Relaxed structures: RuIr2NbO8

In RuIr2NbO8, every Nb atom was replaced by V or Ta. Each began in the structure of RuIr2NbO8, and the atoms and the lattice relaxed within its symmetry.

RuIr2VO8 (Cmm2), spin-polarized, relaxed in PBE:
{"group": "Cmm2", "cell": {"a": 6.4, "b": 6.417, "c": 6.201}, "sites": [["Ir", "2a", 0, 0, 0.5022], ["Ir", "2b", 0, 0.5, 0.2491], ["O", "4d", 0.1937, 0, 0.2485], ["O", "4d", 0.1973, 0, 0.7513], ["O", "4e", 0, 0.3071, 0.9899], ["O", "4e", 0, 0.3088, 0.5101], ["Ru", "2a", 0, 0, 0.9989], ["V", "2b", 0, 0.5, 0.7502]]}

RuIr2TaO8 (Cmm2), spin-polarized, relaxed in PBE:
{"group": "Cmm2", "cell": {"a": 6.498, "b": 6.624, "c": 6.247}, "sites": [["Ir", "2a", 0, 0, 0.4969], ["Ir", "2b", 0, 0.5, 0.2497], ["O", "4d", 0.1926, 0, 0.75], ["O", "4d", 0.1942, 0, 0.2481], ["O", "4e", 0, 0.3018, 0.9925], ["O", "4e", 0, 0.3034, 0.5081], ["Ru", "2a", 0, 0, 0.0043], ["Ta", "2b", 0, 0.5, 0.7517]]}

RuIr2VO8 (Cmm2), held on the lattice of RuIr2NbO8, spin-polarized, relaxed in PBE:
{"group": "Cmm2", "cell": {"a": 6.505, "b": 6.626, "c": 6.226}, "sites": [["Ir", "2a", 0, 0, 0.5021], ["Ir", "2b", 0, 0.5, 0.2493], ["O", "4d", 0.1941, 0, 0.2483], ["O", "4d", 0.1962, 0, 0.7513], ["O", "4e", 0, 0.3073, 0.9895], ["O", "4e", 0, 0.3078, 0.5107], ["Ru", "2a", 0, 0, 0.9986], ["V", "2b", 0, 0.5, 0.7503]]}
